Relaxed structures: Sc4CNO2

In Sc4CNO2, one Sc atom in 16 (next to 1 C, 1 N and 4 O) was replaced by Y, Zr or Bi. All runs used one cell of 32 atoms, in which the atoms and the lattice relaxed.

Sc4CNO2 (I4/mmm), relaxed in GAM (VASP):
{"group": "I4/mmm", "cell": {"a": 4.563, "c": 9.051}, "sites": [["C", "2a", 0, 0, 0], ["N", "2b", 0, 0, 0.5], ["O", "4d", 0, 0.5, 0.25], ["Sc", "4c", 0, 0.5, 0], ["Sc", "4e", 0, 0, 0.2494]]}

Sc4CNO2 (I4/mmm), relaxed in HSE06 (our DFT code):
{"group": "I4/mmm", "cell": {"a": 4.513, "c": 8.948}, "sites": [["C", "2a", 0, 0, 0], ["N", "2b", 0, 0, 0.5], ["O", "4d", 0, 0.5, 0.25], ["Sc", "4c", 0, 0.5, 0], ["Sc", "4e", 0, 0, 0.2499]]}

Y substituting for Sc (next to 1 C, 1 N and 4 O) in Sc4CNO2 (I4/mmm), 1 in 16, relaxed in r2SCAN (our DFT code):
{"group": "I4mm", "cell": {"a": 6.421, "c": 18.099}, "sites": [["C", "2a", 0, 0, 0.0041], ["C", "2a", 0, 0, 0.5006], ["C", "4b", 0, 0.5, 0.25], ["N", "2a", 0, 0, 0.2495], ["N", "2a", 0, 0, 0.745], ["N", "4b", 0, 0.5, 0.0004], ["O", "8c", 0.2433, 0.2433, 0.3751], ["O", "8c", 0.25, 0.25, 0.1251], ["Sc", "2a", 0, 0, 0.1254], ["Sc", "2a", 0, 0, 0.3755], ["Sc", "2a", 0, 0, 0.6246], ["Sc", "4b", 0, 0.5, 0.1251], ["Sc", "4b", 0, 0.5, 0.3749], ["Sc", "8c", 0.2486, 0.2486, 0.2486], ["Sc", "8c", 0.2493, 0.2493, 0.5014], ["Y", "2a", 0, 0, 0.8737]]}

Y substituting for Sc (next to 1 C, 1 N and 4 O) in Sc4CNO2 (I4/mmm), 1 in 16, relaxed in PBEsol (our DFT code):
{"group": "I4mm", "cell": {"a": 6.371, "c": 17.972}, "sites": [["C", "2a", 0, 0, 0.0042], ["C", "2a", 0, 0, 0.5005], ["C", "4b", 0, 0.5, 0.2499], ["N", "2a", 0, 0, 0.2496], ["N", "2a", 0, 0, 0.745], ["N", "4b", 0, 0.5, 0.0003], ["O", "8c", 0.2433, 0.2433, 0.3751], ["O", "8c", 0.25, 0.25, 0.6251], ["Sc", "2a", 0, 0, 0.1258], ["Sc", "2a", 0, 0, 0.3751], ["Sc", "2a", 0, 0, 0.6248], ["Sc", "4b", 0, 0.5, 0.1247], ["Sc", "4b", 0, 0.5, 0.3753], ["Sc", "8c", 0.2488, 0.2488, 0.2486], ["Sc", "8c", 0.2493, 0.2493, 0.5014], ["Y", "2a", 0, 0, 0.8735]]}

Y substituting for Sc (next to 1 C, 1 N and 4 O) in Sc4CNO2 (I4/mmm), 1 in 16, relaxed in GAM (VASP):
{"group": "I4mm", "cell": {"a": 6.48, "c": 18.256}, "sites": [["C", "2a", 0, 0, 0.004], ["C", "2a", 0, 0, 0.5006], ["C", "4b", 0, 0.5, 0.2499], ["N", "2a", 0, 0, 0.2495], ["N", "2a", 0, 0, 0.7451], ["N", "4b", 0, 0.5, 0.0004], ["O", "8c", 0.2436, 0.2436, 0.3751], ["O", "8c", 0.25, 0.25, 0.1251], ["Sc", "2a", 0, 0, 0.1248], ["Sc", "2a", 0, 0, 0.376], ["Sc", "2a", 0, 0, 0.6247], ["Sc", "4b", 0, 0.5, 0.1253], ["Sc", "4b", 0, 0.5, 0.3746], ["Sc", "8c", 0.2485, 0.2485, 0.2484], ["Sc", "8c", 0.2493, 0.2493, 0.5016], ["Y", "2a", 0, 0, 0.8737]]}

Y substituting for Sc (next to 1 C, 1 N and 4 O) in Sc4CNO2 (I4/mmm), 1 in 16, relaxed in HSE06 (our DFT code):
{"group": "I4mm", "cell": {"a": 6.408, "c": 18.056}, "sites": [["C", "2a", 0, 0, 0.0041], ["C", "2a", 0, 0, 0.5007], ["C", "4b", 0, 0.5, 0.2499], ["N", "2a", 0, 0, 0.2495], ["N", "2a", 0, 0, 0.7448], ["N", "4b", 0, 0.5, 0.0004], ["O", "8c", 0.243, 0.243, 0.3751], ["O", "8c", 0.25, 0.25, 0.1251], ["Sc", "2a", 0, 0, 0.1254], ["Sc", "2a", 0, 0, 0.3756], ["Sc", "2a", 0, 0, 0.6246], ["Sc", "4b", 0, 0.5, 0.1251], ["Sc", "4b", 0, 0.5, 0.3749], ["Sc", "8c", 0.2488, 0.2488, 0.2486], ["Sc", "8c", 0.2494, 0.2494, 0.5014], ["Y", "2a", 0, 0, 0.8737]]}

Zr substituting for Sc (next to 1 C, 1 N and 4 O) in Sc4CNO2 (I4/mmm), 1 in 16, relaxed in r2SCAN (our DFT code):
{"group": "I4mm", "cell": {"a": 6.403, "c": 17.971}, "sites": [["C", "2a", 0, 0, 0.5005], ["C", "2a", 0, 0, 0.9996], ["C", "4b", 0, 0.5, 0.2497], ["N", "2a", 0, 0, 0.2495], ["N", "2a", 0, 0, 0.7492], ["N", "4b", 0, 0.5, 0.0004], ["O", "8c", 0.2466, 0.2466, 0.3751], ["O", "8c", 0.2498, 0.2498, 0.125], ["Sc", "2a", 0, 0, 0.1251], ["Sc", "2a", 0, 0, 0.375], ["Sc", "2a", 0, 0, 0.6251], ["Sc", "4b", 0, 0.5, 0.125], ["Sc", "4b", 0, 0.5, 0.375], ["Sc", "8c", 0.2493, 0.2493, 0.5002], ["Sc", "8c", 0.2495, 0.2495, 0.2497], ["Zr", "2a", 0, 0, 0.8758]]}

Zr substituting for Sc (next to 1 C, 1 N and 4 O) in Sc4CNO2 (I4/mmm), 1 in 16, relaxed in PBEsol (our DFT code):
{"group": "I4mm", "cell": {"a": 6.352, "c": 17.849}, "sites": [["C", "2a", 0, 0, 0.5004], ["C", "2a", 0, 0, 0.9997], ["C", "4b", 0, 0.5, 0.2498], ["N", "2a", 0, 0, 0.2496], ["N", "2a", 0, 0, 0.7492], ["N", "4b", 0, 0.5, 0.0003], ["O", "8c", 0.2473, 0.2473, 0.3751], ["O", "8c", 0.2498, 0.2498, 0.125], ["Sc", "2a", 0, 0, 0.1255], ["Sc", "2a", 0, 0, 0.3747], ["Sc", "2a", 0, 0, 0.6254], ["Sc", "4b", 0, 0.5, 0.1247], ["Sc", "4b", 0, 0.5, 0.3753], ["Sc", "8c", 0.2494, 0.2494, 0.5003], ["Sc", "8c", 0.2495, 0.2495, 0.2496], ["Zr", "2a", 0, 0, 0.8753]]}

Zr substituting for Sc (next to 1 C, 1 N and 4 O) in Sc4CNO2 (I4/mmm), 1 in 16, relaxed in GAM (VASP):
{"group": "I4mm", "cell": {"a": 6.464, "c": 18.115}, "sites": [["C", "2a", 0, 0, 0.5005], ["C", "2a", 0, 0, 0.9991], ["C", "4b", 0, 0.5, 0.2497], ["N", "2a", 0, 0, 0.2494], ["N", "2a", 0, 0, 0.7491], ["N", "4b", 0, 0.5, 0.0004], ["O", "8c", 0.246, 0.246, 0.3752], ["O", "8c", 0.2497, 0.2497, 0.1249], ["Sc", "2a", 0, 0, 0.125], ["Sc", "2a", 0, 0, 0.3753], ["Sc", "2a", 0, 0, 0.6248], ["Sc", "4b", 0, 0.5, 0.1253], ["Sc", "4b", 0, 0.5, 0.3748], ["Sc", "8c", 0.2493, 0.2493, 0.5001], ["Sc", "8c", 0.2497, 0.2497, 0.2498], ["Zr", "2a", 0, 0, 0.8764]]}

Zr substituting for Sc (next to 1 C, 1 N and 4 O) in Sc4CNO2 (I4/mmm), 1 in 16, relaxed in HSE06 (our DFT code):
{"group": "I4mm", "cell": {"a": 6.39, "c": 17.924}, "sites": [["C", "2a", 0, 0, 0.501], ["C", "2a", 0, 0, 0], ["C", "4b", 0, 0.5, 0.2493], ["N", "2a", 0, 0, 0.2493], ["N", "2a", 0, 0, 0.7491], ["N", "4b", 0, 0.5, 0.0005], ["O", "8c", 0.2445, 0.2445, 0.3751], ["O", "8c", 0.2498, 0.2498, 0.125], ["Sc", "2a", 0, 0, 0.125], ["Sc", "2a", 0, 0, 0.3751], ["Sc", "2a", 0, 0, 0.625], ["Sc", "4b", 0, 0.5, 0.1251], ["Sc", "4b", 0, 0.5, 0.3751], ["Sc", "8c", 0.2496, 0.2496, 0.4999], ["Sc", "8c", 0.2498, 0.2498, 0.25], ["Zr", "2a", 0, 0, 0.8757]]}

Bi substituting for Sc (next to 1 C, 1 N and 4 O) in Sc4CNO2 (I4/mmm), 1 in 16, relaxed in r2SCAN (our DFT code):
{"group": "I4mm", "cell": {"a": 6.473, "c": 18.239}, "sites": [["Bi", "2a", 0, 0, 0.8904], ["C", "2a", 0, 0, 0.0108], ["C", "2a", 0, 0, 0.5021], ["C", "4b", 0, 0.5, 0.2499], ["N", "2a", 0, 0, 0.2471], ["N", "2a", 0, 0, 0.7381], ["N", "4b", 0, 0.5, 0.4997], ["O", "8c", 0.226, 0.226, 0.3716], ["O", "8c", 0.2493, 0.2493, 0.6253], ["Sc", "2a", 0, 0, 0.1274], ["Sc", "2a", 0, 0, 0.3755], ["Sc", "2a", 0, 0, 0.6242], ["Sc", "4b", 0, 0.5, 0.1245], ["Sc", "4b", 0, 0.5, 0.3735], ["Sc", "8c", 0.2473, 0.2473, 0.5021], ["Sc", "8c", 0.2496, 0.2496, 0.7483]]}

Bi substituting for Sc (next to 1 C, 1 N and 4 O) in Sc4CNO2 (I4/mmm), 1 in 16, relaxed in PBEsol (our DFT code):
{"group": "I4mm", "cell": {"a": 6.413, "c": 18.07}, "sites": [["Bi", "2a", 0, 0, 0.8822], ["C", "2a", 0, 0, 0.0065], ["C", "2a", 0, 0, 0.5012], ["C", "4b", 0, 0.5, 0.2507], ["N", "2a", 0, 0, 0.2484], ["N", "2a", 0, 0, 0.7385], ["N", "4b", 0, 0.5, 0.4998], ["O", "8c", 0.2318, 0.2318, 0.375], ["O", "8c", 0.2494, 0.2494, 0.1248], ["Sc", "2a", 0, 0, 0.127], ["Sc", "2a", 0, 0, 0.3752], ["Sc", "2a", 0, 0, 0.6238], ["Sc", "4b", 0, 0.5, 0.1244], ["Sc", "4b", 0, 0.5, 0.3744], ["Sc", "8c", 0.247, 0.247, 0.5022], ["Sc", "8c", 0.2499, 0.2499, 0.2476]]}

Bi substituting for Sc (next to 1 C, 1 N and 4 O) in Sc4CNO2 (I4/mmm), 1 in 16, relaxed in GAM (VASP):
{"group": "I4mm", "cell": {"a": 6.532, "c": 18.392}, "sites": [["Bi", "2a", 0, 0, 0.8883], ["C", "2a", 0, 0, 0.0091], ["C", "2a", 0, 0, 0.5017], ["C", "4b", 0, 0.5, 0.2505], ["N", "2a", 0, 0, 0.247], ["N", "2a", 0, 0, 0.7379], ["N", "4b", 0, 0.5, 0.4999], ["O", "8c", 0.2278, 0.2278, 0.3726], ["O", "8c", 0.2499, 0.2499, 0.6252], ["Sc", "2a", 0, 0, 0.1269], ["Sc", "2a", 0, 0, 0.3762], ["Sc", "2a", 0, 0, 0.624], ["Sc", "4b", 0, 0.5, 0.1248], ["Sc", "4b", 0, 0.5, 0.3734], ["Sc", "8c", 0.2467, 0.2467, 0.5024], ["Sc", "8c", 0.25, 0.25, 0.7478]]}

Bi substituting for Sc (next to 1 C, 1 N and 4 O) in Sc4CNO2 (I4/mmm), 1 in 16, relaxed in HSE06 (our DFT code):
{"group": "I4mm", "cell": {"a": 6.466, "c": 18.359}, "sites": [["Bi", "2a", 0, 0, 0.8991], ["C", "2a", 0, 0, 0.0178], ["C", "2a", 0, 0, 0.5031], ["C", "4b", 0, 0.5, 0.2476], ["N", "2a", 0, 0, 0.2449], ["N", "2a", 0, 0, 0.7382], ["N", "4b", 0, 0.5, 0.0008], ["O", "8c", 0.2205, 0.2205, 0.3659], ["O", "8c", 0.2473, 0.2473, 0.6259], ["Sc", "2a", 0, 0, 0.129], ["Sc", "2a", 0, 0, 0.3755], ["Sc", "2a", 0, 0, 0.6245], ["Sc", "4b", 0, 0.5, 0.1254], ["Sc", "4b", 0, 0.5, 0.3729], ["Sc", "8c", 0.2491, 0.2491, 0.7495], ["Sc", "8c", 0.2493, 0.2493, 0.5024]]}
